Relaxed structures: Pd2P2O7

In Pd2P2O7, one Pd atom in 8 (site 2 of 2) was replaced by Cu, Ga or Au. All runs used one cell of 44 atoms, in which the atoms and the lattice relaxed.

Pd2P2O7 (C2/c), relaxed in HSE06:
{"group": "C2/c", "cell": {"a": 13.132, "b": 5.466, "c": 8.025, "beta": 98.58}, "sites": [["O", "4e", 0, 0.4993, 0.75], ["O", "8f", 0.1112, 0.18, 0.4095], ["O", "8f", 0.1122, 0.2459, 0.094], ["O", "8f", 0.1908, 0.4412, 0.7968], ["P", "8f", 0.1094, 0.3657, 0.2705], ["Pd", "4a", 0, 0, 0], ["Pd", "4c", 0.25, 0.25, 0]]}

Pd2P2O7 (C2/c), relaxed in PBEsol:
{"group": "C2/c", "cell": {"a": 13.103, "b": 5.471, "c": 7.856, "beta": 98.5}, "sites": [["O", "4e", 0, 0.4943, 0.75], ["O", "8f", 0.1112, 0.2478, 0.088], ["O", "8f", 0.1138, 0.1862, 0.4177], ["O", "8f", 0.1935, 0.439, 0.7911], ["P", "8f", 0.1102, 0.3682, 0.271], ["Pd", "4a", 0, 0, 0], ["Pd", "4c", 0.25, 0.25, 0]]}

Pd2P2O7 (C2/c), relaxed in r2SCAN:
{"group": "C2/c", "cell": {"a": 13.192, "b": 5.319, "c": 8.018, "beta": 97.73}, "sites": [["O", "4e", 0, 0.4862, 0.75], ["O", "8f", 0.1115, 0.2513, 0.0915], ["O", "8f", 0.1128, 0.1891, 0.4109], ["O", "8f", 0.1903, 0.4238, 0.788], ["P", "8f", 0.1094, 0.3759, 0.2685], ["Pd", "4a", 0, 0, 0], ["Pd", "4c", 0.25, 0.25, 0]]}

Pd2P2O7 (C2/c), relaxed in HISS:
{"group": "C2/c", "cell": {"a": 13.081, "b": 5.38, "c": 8.108, "beta": 98.42}, "sites": [["O", "4e", 0, 0.4975, 0.75], ["O", "8f", 0.1098, 0.1751, 0.4021], ["O", "8f", 0.1122, 0.2485, 0.0942], ["O", "8f", 0.1903, 0.4383, 0.7977], ["P", "8f", 0.1093, 0.3668, 0.2683], ["Pd", "4a", 0, 0, 0], ["Pd", "4c", 0.25, 0.25, 0]]}

Cu substituting for Pd (site 2 of 2) in Pd2P2O7 (C2/c), 1 in 8, spin-polarized, relaxed in HSE06:
44
Lattice="6.5519 -2.7314 -0.0869 -1.171 5.4473 7.9879 -1.1374 -5.3968 7.9566" pbc="T T T"
Pd 3.276 -1.366 -0.043
Pd 0 0 0
P 1.151 -1.95 2.127
O 4.626 -4.056 3.172
O 1.038 -0.879 3.184
Pd 2.707 -4.064 3.935
Pd -0.554 0.021 3.984
Cu 2.69 1.358 3.951
O 4.429 -1.78 4.676
O 0.807 1.348 4.726
O 3.219 -5.133 5.53
O 3.256 0.331 5.456
P 4.279 -0.717 5.735
O 5.674 -5.43 5.836
O -0.855 2.748 5.97
P 0.547 -3.413 6.095
P 0.553 1.995 6.118
O 1.568 -2.339 6.29
O 1.604 3.043 6.316
O 4.056 -6.773 7.174
O 0.421 -4.415 7.211
O 4.035 -1.338 7.154
O 0.414 0.991 7.233
Pd 2.122 -1.34 7.929
Pd -1.154 0.025 7.972
O 3.829 -3.672 8.625
O 3.822 1.734 8.647
O 0.209 -1.343 8.703
O 0.187 4.092 8.684
O 2.64 -5.724 9.541
O 2.676 -0.342 9.567
P 3.691 -4.676 9.74
P 3.697 0.732 9.763
O 5.099 -5.429 9.888
O -1.431 2.749 10.022
P -0.036 -1.964 10.123
O 1.024 2.452 10.327
O 0.988 -3.012 10.401
O 3.436 -4.029 11.132
O -0.186 -0.901 11.182
Pd 4.797 -2.702 11.873
O 3.205 -1.802 12.673
O -0.383 1.375 12.686
P 3.093 -0.731 13.731

Cu substituting for Pd (site 2 of 2) in Pd2P2O7 (C2/c), 1 in 8, spin-polarized, relaxed in PBEsol:
44
Lattice="6.5409 -2.7235 -0.0629 -1.1371 5.4416 7.8072 -1.1151 -5.3997 7.7808" pbc="T T T"
Pd 3.27 -1.362 -0.031
Pd 0 0 0
P 1.156 -1.977 2.086
O 4.632 -4.059 3.162
O 1.061 -0.936 3.19
Pd 2.713 -4.062 3.859
Pd -0.544 0.018 3.896
Cu 2.702 1.359 3.872
O 4.412 -1.724 4.514
O 0.811 1.354 4.58
O 3.223 0.358 5.403
O 3.198 -5.097 5.477
P 4.281 -0.689 5.621
O 5.687 -5.387 5.74
O -0.836 2.779 5.844
P 0.574 -3.399 5.973
P 0.579 2.009 5.989
O 1.629 -2.329 6.116
O 1.66 3.056 6.138
O 4.074 -6.757 7.078
O 0.465 -4.381 7.126
O 4.057 -1.331 7.055
O 0.461 1.029 7.145
Pd 2.144 -1.341 7.763
Pd -1.126 0.021 7.794
O 3.828 -3.71 8.38
O 3.823 1.699 8.399
O 0.215 4.076 8.447
O 0.232 -1.35 8.47
O 2.628 -5.737 9.387
O 2.66 -0.353 9.409
P 3.71 -4.691 9.536
P 3.715 0.717 9.552
O 5.125 -5.461 9.681
O -1.398 2.706 9.786
P 0.007 -1.993 9.904
O 1.091 2.415 10.048
O 1.065 -3.039 10.122
O 3.477 -4.036 10.945
O -0.123 -0.957 11.011
Pd 4.833 -2.7 11.63
O 3.228 -1.745 12.335
O -0.343 1.377 12.363
P 3.132 -0.704 13.439

Cu substituting for Pd (site 2 of 2) in Pd2P2O7 (C2/c), 1 in 8, spin-polarized, relaxed in r2SCAN:
44
Lattice="6.5743 -2.6624 -0.038 -1.113 5.3161 7.966 -1.0845 -5.2659 7.9336" pbc="T T T"
Pd 3.287 -1.331 -0.019
Pd 0 0 0
P 1.171 -1.968 2.112
O 4.674 -3.986 3.221
O 1.091 -0.927 3.208
Pd 2.745 -3.964 3.948
Pd -0.518 0.012 3.97
Cu 2.731 1.327 3.964
O 4.465 -1.69 4.673
O 0.852 1.337 4.7
O 3.302 0.406 5.527
O 3.271 -4.899 5.627
P 4.338 -0.648 5.762
O 5.74 -5.223 5.877
O -0.81 2.743 5.945
P 0.596 -3.276 6.077
P 0.607 1.995 6.093
O 1.627 -2.196 6.227
O 1.663 3.054 6.251
O 4.129 -6.574 7.214
O 0.496 -4.259 7.219
O 4.11 -1.278 7.185
O 0.491 1.013 7.235
Pd 2.188 -1.306 7.931
Pd -1.099 0.025 7.95
O 3.885 -3.625 8.627
O 3.88 1.646 8.643
O 0.248 3.962 8.648
O 0.267 -1.334 8.676
O 2.714 -5.666 9.611
O 2.75 -0.416 9.634
P 3.769 -4.608 9.769
P 3.781 0.664 9.785
O 5.187 -5.355 9.917
O -1.363 2.611 9.984
P 0.039 -1.964 10.099
O 1.106 2.287 10.235
O 1.075 -3.018 10.334
O 3.525 -3.949 11.162
O -0.088 -0.922 11.188
Pd 4.895 -2.625 11.891
O -0.298 1.374 12.641
O 3.286 -1.685 12.654
P 3.206 -0.645 13.749

Cu substituting for Pd (site 2 of 2) in Pd2P2O7 (C2/c), 1 in 8, spin-polarized, relaxed in HISS:
44
Lattice="6.5241 -2.6871 -0.0825 -1.1592 5.3601 8.0699 -1.127 -5.3115 8.0388" pbc="T T T"
Pd 3.262 -1.344 -0.041
Pd 0 0 0
P 1.15 -1.927 2.136
O 4.611 -4.009 3.21
O 1.027 -0.85 3.174
Pd 2.699 -3.999 3.978
Pd -0.545 0.018 4.025
Cu 2.682 1.336 3.994
O 4.428 -1.778 4.779
O 0.808 1.345 4.772
O 3.247 0.334 5.506
O 3.214 -5.033 5.586
P 4.262 -0.703 5.81
O 5.652 -5.332 5.905
O -0.851 2.714 6.028
P 0.548 -3.351 6.141
P 0.554 1.972 6.161
O 1.556 -2.285 6.368
O 1.588 3.016 6.393
O 4.041 -6.659 7.241
O 0.413 -4.373 7.225
O 4.021 -1.308 7.223
O 0.405 0.948 7.243
Pd 2.119 -1.319 8.013
Pd -1.143 0.024 8.054
O 3.833 -3.586 8.783
O 0.217 -1.331 8.803
O 3.825 1.735 8.801
O 0.197 4.02 8.785
O 2.65 -5.654 9.633
O 2.682 -0.354 9.658
P 3.683 -4.61 9.865
P 3.69 0.713 9.886
O 5.089 -5.352 9.998
O -1.414 2.694 10.121
P -0.024 -1.936 10.216
O 1.023 2.394 10.44
O 0.991 -2.972 10.521
O -0.19 -0.86 11.247
O 3.43 -3.983 11.254
Pd 4.783 -2.656 12.001
O -0.374 1.371 12.817
O 3.211 -1.788 12.852
P 3.087 -0.711 13.89

Ga substituting for Pd (site 2 of 2) in Pd2P2O7 (C2/c), 1 in 8, spin-polarized, relaxed in HSE06:
44
Lattice="6.5667 -2.7734 -0.1743 -1.2873 5.5029 8.1983 -1.1454 -5.2457 8.0399" pbc="T T T"
P 1.298 -1.739 2.176
O 4.48 -4.152 3.132
O 1.398 -0.54 3.136
Pd 5.92 -2.706 3.889
Ga 2.431 0.982 3.856
O 4.172 -1.787 4.718
O 0.845 1.49 4.834
O 3.135 -5.182 5.462
O 3.187 0.399 5.474
P 4.176 -0.727 5.747
O 5.607 -5.378 5.766
O 5.612 -0.014 5.82
P 0.478 -3.283 6.133
P 0.491 2.096 6.202
O 1.461 -2.174 6.343
O 1.446 3.219 6.454
O 4.024 -6.695 7.165
O 3.991 -1.257 7.214
O 0.367 -4.259 7.276
O 0.375 1.078 7.312
Pd 2.12 -6.593 7.931
Pd 2.108 -1.284 8.037
Pd 5.245 2.736 8.032
Pd -1.177 0.166 8.134
O 3.832 -3.511 8.79
O 3.709 1.749 8.83
O 0.206 -1.206 8.919
O 0.082 4.216 8.887
O 2.626 -5.613 9.575
O 2.835 -0.472 9.693
P 3.665 -4.573 9.841
O 5.062 -5.336 9.982
P 3.627 0.774 9.979
P -0.094 -1.822 10.323
O -1.425 3.113 10.511
O 0.92 -2.901 10.621
O 0.976 2.655 10.582
O 3.306 -3.996 11.245
O -0.293 -0.769 11.378
Pd 4.676 -2.638 12.046
Pd 1.357 1.461 12.12
O 3.092 -1.791 12.9
O -0.547 1.522 12.956
P 2.934 -0.668 13.901

Ga substituting for Pd (site 2 of 2) in Pd2P2O7 (C2/c), 1 in 8, spin-polarized, relaxed in PBEsol:
44
Lattice="6.5536 -2.7444 -0.1301 -1.2323 5.4495 7.9977 -1.1302 -5.2834 7.8958" pbc="T T T"
P 1.262 -1.808 2.104
O 1.281 -0.607 3.113
O 4.566 -4.052 3.171
Ga 2.479 0.92 3.716
Pd -0.578 0.06 3.962
O 4.301 -1.812 4.609
O 0.828 1.406 4.69
O 3.176 0.324 5.367
O 3.141 -5.084 5.486
O 5.642 -5.325 5.719
P 4.233 -0.741 5.667
O 5.655 0.018 5.756
P 0.526 -3.293 6.034
P 0.545 2.054 6.089
O 1.55 -2.194 6.193
O 1.577 3.142 6.25
O 4.055 -6.641 7.141
O 4.022 -1.269 7.137
O 0.422 -4.258 7.204
O 0.438 1.066 7.236
Pd 5.398 -8.002 7.768
Pd 2.13 -6.615 7.808
Pd 2.117 -1.3 7.904
Pd -1.152 0.109 7.971
O 3.793 -3.57 8.566
O 3.74 1.706 8.595
O 0.112 4.121 8.611
O 0.205 -1.281 8.693
O 2.549 -5.621 9.484
O 2.739 -0.431 9.592
P 3.651 -4.596 9.668
O 5.042 -5.39 9.812
P 3.656 0.756 9.777
P -0.076 -1.914 10.11
O -1.396 2.948 10.214
O 0.937 -3.032 10.33
O 1.061 2.576 10.307
O 3.318 -4.012 11.089
O -0.214 -0.899 11.223
Pd 4.719 -2.665 11.842
Pd 1.444 1.437 11.891
O 3.105 -1.753 12.609
O -0.467 1.464 12.632
P 3.002 -0.658 13.656

Ga substituting for Pd (site 2 of 2) in Pd2P2O7 (C2/c), 1 in 8, spin-polarized, relaxed in r2SCAN:
44
Lattice="6.5897 -2.7003 -0.1252 -1.2343 5.3517 8.158 -1.105 -5.1437 8.0276" pbc="T T T"
Pd 6.559 -2.686 -0.111
P 1.307 -1.783 2.157
O 4.551 -4.062 3.207
O 1.421 -0.622 3.171
Ga 2.484 0.914 3.844
Pd 5.992 -2.661 3.926
O 4.24 -1.741 4.72
O 0.873 1.44 4.795
O 3.228 0.424 5.502
O 3.19 -4.936 5.594
O 5.671 -5.186 5.828
P 4.239 -0.686 5.767
O 5.678 0.034 5.835
P 0.524 -3.172 6.125
P 0.541 2.069 6.165
O 1.522 -2.062 6.287
O 4.09 -6.509 7.224
O 4.061 -1.213 7.238
O 0.437 -4.136 7.286
O 0.445 1.078 7.305
Pd 2.17 -6.456 7.941
Pd 2.162 -1.265 8.038
Pd -1.132 0.142 8.105
O 3.869 -3.488 8.78
O 3.77 1.661 8.831
O 0.134 4.062 8.837
O 0.248 -1.223 8.883
O 2.682 -5.579 9.652
O 2.864 -0.532 9.755
P 3.729 -4.524 9.864
O 5.135 -5.28 10.011
P 3.703 0.698 9.995
P -0.035 -1.841 10.293
O -1.371 2.924 10.445
O 1.04 2.441 10.455
O 0.987 -2.928 10.552
O 3.373 -3.938 11.269
O -0.208 -0.804 11.374
Pd 4.752 -2.581 12.056
Pd 1.445 1.4 12.106
O 3.143 -1.695 12.875
O -0.475 1.486 12.896
P 3.035 -0.606 13.923
O 0.407 -1.947 14.395

Ga substituting for Pd (site 2 of 2) in Pd2P2O7 (C2/c), 1 in 8, spin-polarized, relaxed in HISS:
44
Lattice="6.5359 -2.7448 -0.1763 -1.2833 5.4426 8.2733 -1.1354 -5.1793 8.1085" pbc="T T T"
Pd 6.499 -2.737 -0.161
P 1.307 -1.714 2.196
O 4.456 -4.138 3.162
O 1.418 -0.522 3.15
Pd 5.898 -2.686 3.925
Ga 2.423 0.976 3.889
O 4.153 -1.796 4.789
O 0.851 1.5 4.865
O 3.119 -5.12 5.502
O 3.164 0.384 5.497
O 5.573 -5.315 5.819
P 4.146 -0.726 5.796
O 5.575 -0.019 5.852
P 0.472 -3.236 6.172
P 0.482 2.079 6.23
O 1.439 -2.132 6.416
O 1.41 3.2 6.527
O 4.001 -6.623 7.211
O 0.355 -4.232 7.285
O 3.967 -1.244 7.255
O 0.355 1.036 7.303
Pd 2.113 -6.512 7.999
Pd 2.1 -1.265 8.105
Pd -1.171 0.168 8.2
O 3.833 -3.439 8.931
O 0.211 -1.185 9.009
O 3.699 1.762 8.974
O 0.087 4.183 8.995
O 2.637 -5.557 9.642
O 2.851 -0.479 9.757
P 3.654 -4.521 9.946
O 5.05 -5.268 10.079
P 3.616 0.761 10.088
P -0.084 -1.785 10.408
O -1.408 3.092 10.611
O 0.923 -2.852 10.728
O 0.975 2.62 10.684
O 3.289 -3.963 11.345
O -0.3 -0.723 11.438
Pd 4.652 -2.603 12.153
Pd 1.349 1.448 12.234
O 3.085 -1.784 13.051
O -0.551 1.529 13.073
P 2.911 -0.659 14.034

Au substituting for Pd (site 2 of 2) in Pd2P2O7 (C2/c), 1 in 8, spin-polarized, relaxed in HSE06:
44
Lattice="6.619 -2.7126 -0.0614 -1.1525 5.4099 7.9984 -1.1703 -5.4813 8.0482" pbc="T T T"
Pd 3.309 -1.356 -0.031
Pd 0 0 0
P 1.122 -1.95 2.186
O 4.637 -4.058 3.215
O 0.951 -0.913 3.268
Pd 2.724 -4.097 3.993
Pd 5.974 -2.714 3.983
Au 2.733 1.349 3.968
O 4.415 -1.748 4.742
O 0.668 1.332 4.814
O 3.285 -5.199 5.563
O 3.221 0.29 5.676
P 4.282 -0.75 5.86
O 5.737 -5.495 5.96
O 5.675 0.02 6.023
P 0.542 -3.504 6.178
P 0.478 1.998 6.207
O 1.571 -2.443 6.399
O 1.526 3.057 6.36
O 4.06 -6.888 7.203
O 0.396 -4.538 7.264
O 4.061 -1.428 7.251
O 0.38 1.016 7.345
Pd 2.148 -1.392 7.993
Pd -1.161 -0.036 8.023
O 3.916 -3.8 8.64
O 0.235 -1.356 8.734
O 3.9 1.754 8.722
O 0.236 4.104 8.782
O 2.77 -5.841 9.625
O 2.725 -0.341 9.586
P 3.818 -4.782 9.779
P 3.754 0.72 9.807
O -1.379 -2.804 9.962
O -1.441 2.711 10.025
P 0.014 -2.034 10.125
O 1.075 -3.074 10.309
O 1.012 2.415 10.422
O 3.628 -4.116 11.171
O -0.118 -1.036 11.243
Pd -1.677 -0.07 12.002
O 3.346 -1.871 12.717
O -0.34 1.274 12.77
P 3.174 -0.834 13.799

Au substituting for Pd (site 2 of 2) in Pd2P2O7 (C2/c), 1 in 8, spin-polarized, relaxed in PBEsol:
44
Lattice="6.608 -2.7049 -0.0451 -1.1263 5.4066 7.8288 -1.1562 -5.4847 7.8801" pbc="T T T"
Pd 3.304 -1.352 -0.023
Pd 0 0 0
P 1.134 -1.963 2.151
O 4.64 -4.072 3.211
O 0.974 -0.953 3.277
Pd 2.726 -4.095 3.918
Pd 5.964 -2.709 3.922
Au 2.741 1.351 3.892
O 4.386 -1.703 4.591
O 0.664 1.344 4.672
O 3.242 -5.185 5.501
O 3.182 0.309 5.612
P 4.276 -0.725 5.748
O 5.733 -5.462 5.854
O 5.671 0.062 5.915
P 0.558 -3.488 6.055
P 0.493 2.016 6.084
O 1.618 -2.427 6.225
O 1.567 3.075 6.186
O 4.062 -6.886 7.1
O 0.434 -4.51 7.172
O 4.076 -1.412 7.157
O 0.415 1.055 7.259
Pd 2.163 -1.391 7.832
Pd -1.141 -0.039 7.854
O 3.91 -3.838 8.405
O 0.249 -1.371 8.507
O 3.892 1.727 8.492
O 0.264 4.103 8.564
O 2.708 -0.356 9.438
O 2.758 -5.858 9.477
P 3.833 -4.799 9.579
P 3.767 0.705 9.609
O -1.346 -2.845 9.749
O -1.407 2.679 9.81
P 0.05 -2.058 9.916
O 1.144 -3.092 10.051
O 1.083 2.402 10.163
O 3.661 -4.127 10.992
O -0.061 -1.08 11.072
Pd -1.639 -0.074 11.742
O 3.352 -1.83 12.387
O -0.315 1.289 12.453
P 3.191 -0.82 13.512

Au substituting for Pd (site 2 of 2) in Pd2P2O7 (C2/c), 1 in 8, spin-polarized, relaxed in r2SCAN:
44
Lattice="6.6515 -2.6259 -0.0013 -1.0832 5.2424 8.0037 -1.1081 -5.3189 8.0574" pbc="T T T"
Pd 3.326 -1.313 -0.001
Pd 0 0 0
P 1.149 -1.949 2.186
O 4.696 -3.968 3.289
O 1.002 -0.944 3.307
Pd 2.772 -3.972 4.028
Pd 6.037 -2.628 4.048
Au 2.784 1.308 4.001
O 4.458 -1.633 4.777
O 0.709 1.326 4.807
O 3.343 -4.942 5.686
O 3.29 0.39 5.791
P 4.355 -0.66 5.929
O 5.813 -5.252 6.031
O 5.758 0.102 6.09
P 0.596 -3.34 6.18
P 0.537 1.996 6.205
O 1.59 3.064 6.319
O 1.632 -2.267 6.354
O 4.143 -6.661 7.27
O 0.481 -4.355 7.292
O 4.152 -1.355 7.319
O 0.467 1.03 7.365
Pd 2.23 -1.351 8.03
Pd -1.096 -0.038 8.031
O 3.993 -3.732 8.695
O 0.308 -1.348 8.741
O 3.979 1.653 8.768
O 0.317 3.959 8.79
O 2.871 -5.766 9.741
O 2.828 -0.435 9.706
P 3.923 -4.698 9.855
P 3.864 0.637 9.88
O -1.298 -2.804 9.97
O -1.353 2.55 10.029
P 0.105 -2.042 10.131
O 1.17 -3.092 10.269
O 1.117 2.239 10.373
O 3.751 -4.029 11.253
O 0.002 -1.07 11.282
Pd -1.577 -0.075 12.011
O 3.458 -1.758 12.753
O -0.236 1.266 12.771
P 3.311 -0.754 13.874

Au substituting for Pd (site 2 of 2) in Pd2P2O7 (C2/c), 1 in 8, spin-polarized, relaxed in HISS:
44
Lattice="6.5909 -2.6732 -0.0575 -1.1418 5.3321 8.0701 -1.1617 -5.406 8.1224" pbc="T T T"
Pd 3.295 -1.337 -0.029
Pd 0 0 0
P 1.12 -1.929 2.189
O 4.621 -4.012 3.246
O 0.939 -0.879 3.246
Pd 2.715 -4.04 4.032
Pd 5.954 -2.673 4.02
Au 2.725 1.329 4.006
O 4.412 -1.745 4.837
O 0.671 1.33 4.853
O 3.281 -5.114 5.61
O 3.219 0.3 5.72
P 4.268 -0.733 5.93
O 5.716 -5.41 6.022
O 5.657 0.027 6.08
P 0.543 -3.452 6.221
P 0.484 1.975 6.243
O 1.52 3.026 6.427
O 1.562 -2.4 6.469
O 4.047 -6.779 7.272
O 0.387 -4.501 7.279
O 4.049 -1.398 7.314
O 0.376 0.972 7.351
Pd 2.144 -1.374 8.068
Pd -1.152 -0.037 8.096
O 3.912 -3.719 8.785
O 0.239 -1.349 8.821
O 3.9 1.754 8.856
O 0.241 4.032 8.863
O 2.767 -5.773 9.708
O 2.726 -0.347 9.666
P 3.803 -4.722 9.892
P 3.744 0.705 9.914
O -1.369 -2.774 10.055
O -1.428 2.663 10.113
P 0.02 -2.014 10.205
O 1.068 -3.047 10.415
O 1.006 2.367 10.525
O 3.616 -4.077 11.282
O -0.125 -1.002 11.298
Pd -1.666 -0.074 12.115
O 3.348 -1.868 12.889
O -0.333 1.265 12.889
P 3.168 -0.819 13.946
